Relaxed structures: PdNiP

One point defect at a time was put into PdNiP: Ni-on-Pd antisite; C interstitial. The perfect cell has 27 atoms. Its lattice was held, and the atoms relaxed.

PdNiP (P31m), relaxed in PBEsol (VASP):
{"group": "P31m", "cell": {"a": 5.956, "c": 3.588}, "sites": [["Ni", "3c", 0, 0.7467, 0.9999], ["P", "1a", 0, 0, 0.5], ["P", "2b", "1/3", "2/3", 0.0001], ["Pd", "3c", 0, 0.4051, 0.5]]}

A neutral Ni-on-Pd antisite in PdNiP (P31m), 27-atom cell, relaxed in PBEsol (VASP):
27
Lattice="5.9564 0 3.5878 -2.9782 5.1584 3.5878 -2.9782 -5.1584 3.5878" pbc="T T T"
Pd -1.205 -2.069 1.783
P 0.072 0 1.802
Ni 2.352 0 1.795
Pd -1.205 2.069 1.783
Ni 4.435 0 3.507
Ni -2.217 -3.858 3.608
P -2.974 -1.713 3.584
Ni 0.749 -1.319 3.591
Ni -1.5 0 3.578
Ni 0.749 1.319 3.591
P -2.974 1.713 3.584
Ni -2.217 3.858 3.608
P -0.018 -3.477 3.686
P -0.018 3.477 3.686
Pd 1.834 -3.037 5.374
Pd -1.252 -2.061 5.398
Pd -3.543 0 5.393
P -0.002 0 5.386
Pd 2.412 0 5.367
Pd -1.252 2.061 5.398
Pd 1.834 3.037 5.374
P -0.011 -3.484 7.085
P -0.011 3.484 7.085
Ni 0.752 -1.325 7.154
Ni 0.752 1.325 7.154
Ni -1.525 0 7.257
P 0.028 0 8.963

A neutral C interstitial in PdNiP (P31m), 27-atom cell, relaxed in PBEsol (VASP):
{"group": "R3", "cell": {"a": 10.317, "c": 10.763}, "sites": [["C", "3a", 0, 0, 0.2495], ["Ni", "9b", 0.0808, 0.246, 0.3394], ["Ni", "9b", 0.0822, 0.2478, 0.9956], ["Ni", "9b", 0.0825, 0.2459, 0.6673], ["P", "3a", 0, 0, 0.4067], ["P", "3a", 0, 0, 0.6759], ["P", "3a", 0, 0, 0.9898], ["P", "9b", 0.0006, 0.3354, 0.5004], ["P", "9b", 0.0048, 0.6692, 0.0015], ["Pd", "9b", 0.1809, 0.7349, 0.1737], ["Pd", "9b", 0.1941, 0.7296, 0.5008], ["Pd", "9b", 0.1964, 0.7309, 0.8252]]}
